Relaxed structures: ScAl2N3

The amount of C in ScAl2N3 was varied, by putting it in place of one N atom (site 2 of 6) in cells of 36, 24 and 12 atoms. In each cell the atoms and the lattice relaxed.

C substituting for N (site 2 of 6) in ScAl2N3 (Cm), 5.56% C, spin-polarized, relaxed in r2SCAN (VASP):
36
Lattice="5.8594 -4.89 0.0942 -5.8594 -4.89 -0.0942 1.7699 0 -7.3806" pbc="T T T"
Al -0.901 -4.89 -7.061
Al 4.976 -6.586 -6.955
Al 4.976 -3.194 -6.955
Sc 2.22 -8.146 -6.587
Sc 2.241 -4.89 -6.62
Sc 2.22 -1.634 -6.587
N -2.561 -4.89 -6.183
N 3.313 -6.522 -6.081
N 3.313 -3.258 -6.081
N 0.37 -4.89 -5.557
N 0.369 -8.138 -5.533
N 0.369 -1.642 -5.533
Al 0.425 -6.518 -4.462
Al 0.425 -3.261 -4.462
Al 6.296 -4.89 -4.363
Sc -2.164 -4.89 -4.161
Sc 3.698 -6.511 -4.054
Sc 3.698 -3.269 -4.054
N -1.176 -6.523 -3.494
N -1.176 -3.257 -3.494
N 4.706 -4.89 -3.367
N -4.058 -4.89 -3.183
N 1.789 -6.525 -3.122
N 1.789 -3.255 -3.122
Al 1.695 -4.89 -2.076
Al 1.778 -8.137 -2.048
Al 1.778 -1.643 -2.048
Al -0.915 -6.518 -1.671
Al -0.915 -3.262 -1.671
Al 5.06 -4.89 -1.561
N 0.041 -8.129 -1.224
N -0.03 -4.89 -1.241
N 0.041 -1.651 -1.224
N -2.634 -6.492 -0.766
N -2.634 -3.288 -0.766
C 3.146 -4.89 -0.661

C substituting for N (site 2 of 6) in ScAl2N3 (Cm), 5.56% C, spin-polarized, relaxed in PBEsol (VASP):
36
Lattice="5.8189 -4.8965 0.1178 -5.8189 -4.8965 -0.1178 1.7279 0 -7.3782" pbc="T T T"
Al -0.919 -4.897 -7.069
Al 4.92 -6.586 -6.94
Al 4.92 -3.207 -6.94
Sc 2.185 -8.158 -6.586
Sc 2.209 -4.897 -6.621
Sc 2.185 -1.635 -6.586
N -2.584 -4.897 -6.183
N 3.247 -6.531 -6.06
N 3.247 -3.262 -6.06
N 0.35 -4.897 -5.564
N 0.348 -8.148 -5.536
N 0.348 -1.645 -5.536
Al 0.417 -6.526 -4.47
Al 0.417 -3.267 -4.47
Al 6.25 -4.897 -4.348
Sc -2.159 -4.897 -4.179
Sc 3.665 -6.521 -4.051
Sc 3.665 -3.272 -4.051
N -1.193 -6.53 -3.502
N -1.193 -3.263 -3.502
N 4.648 -4.897 -3.357
N -4.037 -4.897 -3.201
N 1.771 -6.535 -3.118
N 1.771 -3.258 -3.118
Al 1.694 -4.897 -2.074
Al 1.766 -8.148 -2.045
Al 1.766 -1.645 -2.045
Al -0.915 -6.527 -1.676
Al -0.915 -3.266 -1.676
Al 5 -4.897 -1.544
N 0.024 -8.141 -1.215
N -0.038 -4.897 -1.232
N 0.024 -1.652 -1.215
N -2.633 -6.502 -0.77
N -2.633 -3.291 -0.77
C 3.108 -4.897 -0.637

C substituting for N (site 2 of 6) in ScAl2N3 (Cm), 8.33% C, spin-polarized, relaxed in r2SCAN (VASP):
24
Lattice="-5.8513 1.6095 -0.1162 0.028 6.5355 -0.0242 1.7632 3.3026 -7.403" pbc="T T T"
Al -0.856 4.977 -7.09
Al -0.881 8.137 -7.069
Sc -3.58 9.782 -6.775
Sc -3.626 6.524 -6.729
N -2.53 4.886 -6.238
N -2.548 8.136 -6.187
N 0.373 4.934 -5.557
N 0.41 8.166 -5.587
Al 0.43 3.268 -4.495
Al 0.453 6.569 -4.486
Sc -2.129 4.917 -4.201
Sc -2.16 8.182 -4.173
N -1.165 3.279 -3.518
N -1.151 6.559 -3.507
N -4.048 4.888 -3.268
N -4.061 8.181 -3.238
Al -4.073 3.282 -2.169
Al -4.126 6.526 -2.222
Al -0.904 3.287 -1.693
Al -0.807 6.585 -1.699
N -0.005 4.917 -1.262
N 0.044 1.683 -1.229
N -2.618 3.255 -0.787
C -2.7 6.49 -0.782

C substituting for N (site 2 of 6) in ScAl2N3 (Cm), 8.33% C, spin-polarized, relaxed in PBEsol (VASP):
24
Lattice="-5.8061 1.6149 -0.1412 0.0249 6.5474 -0.0209 1.7153 3.3043 -7.3979" pbc="T T T"
Al -0.883 4.978 -7.095
Al -0.898 8.155 -7.081
Sc -3.623 6.537 -6.751
Sc -3.568 9.8 -6.798
N -2.563 4.898 -6.229
N -2.573 8.151 -6.19
N 0.344 4.942 -5.557
N 0.385 8.179 -5.59
Al 0.42 3.272 -4.504
Al 0.444 6.579 -4.492
Sc -2.124 4.924 -4.214
Sc -2.154 8.195 -4.193
N -1.185 3.282 -3.526
N -1.171 6.57 -3.514
N -4.028 4.897 -3.284
N -4.037 8.197 -3.254
Al -4.042 3.287 -2.188
Al -4.09 6.539 -2.242
Al -0.906 3.288 -1.698
Al -0.827 6.591 -1.699
N 0.026 1.68 -1.219
N -0.021 4.923 -1.249
N -2.619 3.261 -0.79
C -2.699 6.512 -0.777

C substituting for N (site 2 of 6) in ScAl2N3 (Cm), 16.7% C, spin-polarized, relaxed in r2SCAN (VASP):
12
Lattice="0 -3.1963 0 5.9202 1.5982 0.0477 -1.8519 0 7.6307" pbc="T T T"
Al 3.206 0 0.597
Sc 0.442 -1.598 0.758
N 1.52 0 1.395
N 4.533 0 1.972
Al 4.546 -1.598 3.072
Sc 1.869 0 3.437
N 2.95 -1.598 4.057
N -0.029 0 4.376
Al -0.087 -1.598 5.451
Al 3.211 -1.598 5.895
N 4.131 0 6.384
C 1.404 -1.598 6.868

C substituting for N (site 2 of 6) in ScAl2N3 (Cm), 16.7% C, spin-polarized, relaxed in PBEsol (VASP):
12
Lattice="0 -3.1976 0 5.8881 1.5988 0.0794 -1.8009 0 7.617" pbc="T T T"
Al 3.204 0 0.608
Sc 0.468 -1.599 0.758
N 1.513 0 1.417
N 4.532 0 1.983
Al 4.552 -1.599 3.084
Sc 1.886 0 3.44
N 2.948 -1.599 4.069
N -0.002 0 4.37
Al -0.059 -1.599 5.446
Al 3.211 -1.599 5.914
N 4.125 0 6.42
C 1.405 -1.599 6.879
